Computed properties of Sc5In3N8 (Cmm2)

This crystal was derived from Sc5Al3N8 (Cmm2; itself made from ScN by substitution) by replacing Al by In.

Method
PBEsol: plane-wave DFT (VASP), gave the structure
B3LYP: hybrid DFT (VASP), at the PBEsol geometry
PET-MAD-S 1.6+D3(BJ): machine-learned potential, relaxed for itself

Computing times, on virtual CPUs of a shared server
Method | k-points | One run
PBEsol (VASP) | 5×5×4 | 6 min on 1 CPU
r2SCAN (VASP) | 5×5×4 | 6.5 min on 2 CPUs
B3LYP (VASP) | 3×3×2 | 7.6 min on 12 CPUs
PET-MAD-S 1.6+D3(BJ) | n/a | 2.3 s on 1 CPU
One run is the wall time to compute the 16-atom cell from scratch, at fixed geometry with those k-points, plus any analysis of its bands, orbitals and charges, which differs between methods.

The B3LYP k-mesh misses a band edge, which was reached by a step of 0.22 eV along the PBEsol bands.

Structure
data_Sc5In3N8
_symmetry_space_group_name_H-M 'Cmm2'
_symmetry_Int_Tables_number 35
_cell_length_a 6.444
_cell_length_b 9.082
_cell_length_c 6.41
_cell_angle_alpha 90
_cell_angle_beta 90
_cell_angle_gamma 90
loop_
_atom_site_label
_atom_site_fract_x
_atom_site_fract_y
_atom_site_fract_z
N1 0.2433 0 0.9895
N2 0 0.2439 0.2425
N3 0.2462 0 0.5022
N4 0 0.2524 0.7647
In1 0 0.5 0.2427
In2 0.25 0.25 0.5041
Sc1 0.25 0.25 0.9996
Sc2 0 0.5 0.7496
Sc3 0 0 0.2497
Sc4 0 0 0.7528

Sc has 6 N at 2.18 to 2.29 Å; In has 6 N at 2.27 to 2.33 Å.

Properties
Method | Band gap (eV) | Formation energy (eV/atom) | Volume per atom (Å³) | Bulk modulus (GPa)
PBEsol | 1.37 | −1.214 | 11.72 | n/a
B3LYP | 2.99 | n/a | n/a | n/a
PET-MAD-S 1.6+D3(BJ) | n/a | −1.437 | 11.65 | 201

In PBEsol the valence edge is mainly N p; the conduction edge is mainly Sc d.

Stability
At 0 K, PET-MAD-S 1.6+D3(BJ) finds no imaginary vibration at the zone centre.